Relaxed structures: InHgO

In InHgO at 9 GPa, every Hg atom was replaced by Li, Ag or Au. Each began in the structure of InHgO, and the atoms and the lattice relaxed at 9 GPa within its symmetry.

InHgO (Cmme), at 9 GPa, relaxed in PBEsol (VASP):
{"group": "Cmme", "cell": {"a": 6.738, "b": 9.613, "c": 3.222}, "sites": [["Hg", "4f", 0.25, 0.25, 0.5], ["In", "4c", 0, 0, 0], ["O", "4g", 0, 0.25, 0.9222]]}

InHgO (Cmme), at 9 GPa, relaxed in SCAN (VASP):
{"group": "Cmme", "cell": {"a": 6.65, "b": 9.854, "c": 3.261}, "sites": [["Hg", "4f", 0.25, 0.25, 0.5], ["In", "4c", 0, 0, 0], ["O", "4g", 0, 0.25, 0.9109]]}

InLiO (Pmmm), at 9 GPa, relaxed in PBEsol (VASP):
{"group": "Pmmm", "cell": {"a": 2.863, "b": 2.872, "c": 4.381}, "sites": [["In", "1d", 0.5, 0, 0.5], ["Li", "1e", 0, 0.5, 0], ["O", "1b", 0.5, 0, 0]]}

InLiO (Pmmm), at 9 GPa, relaxed in WC (SIESTA):
{"group": "Pmmm", "cell": {"a": 2.875, "b": 2.882, "c": 4.415}, "sites": [["In", "1d", 0.5, 0, 0.5], ["Li", "1e", 0, 0.5, 0], ["O", "1b", 0.5, 0, 0]]}

InAgO (Cmme), at 9 GPa, relaxed in PBEsol (VASP):
{"group": "Cmme", "cell": {"a": 6.958, "b": 8.622, "c": 3.159}, "sites": [["Ag", "4f", 0.25, 0.25, 0.5], ["In", "4c", 0, 0, 0], ["O", "4g", 0, 0.25, 0.8729]]}

InAgO (Cmme), at 9 GPa, relaxed in WC (SIESTA):
{"group": "Cmme", "cell": {"a": 6.889, "b": 8.713, "c": 3.184}, "sites": [["Ag", "4f", 0.25, 0.25, 0.5], ["In", "4c", 0, 0, 0], ["O", "4g", 0, 0.25, 0.8936]]}

InAuO (Cmme), at 9 GPa, relaxed in PBEsol (VASP):
{"group": "Cmme", "cell": {"a": 6.093, "b": 8.594, "c": 3.867}, "sites": [["Au", "4f", 0.25, 0.25, 0.5], ["In", "4c", 0, 0, 0], ["O", "4g", 0, 0.25, 0.8391]]}

InAuO (Cmme), at 9 GPa, relaxed in SCAN (VASP):
{"group": "Cmme", "cell": {"a": 5.952, "b": 8.584, "c": 4.058}, "sites": [["Au", "4f", 0.25, 0.25, 0.5], ["In", "4c", 0, 0, 0], ["O", "4g", 0, 0.25, 0.8277]]}
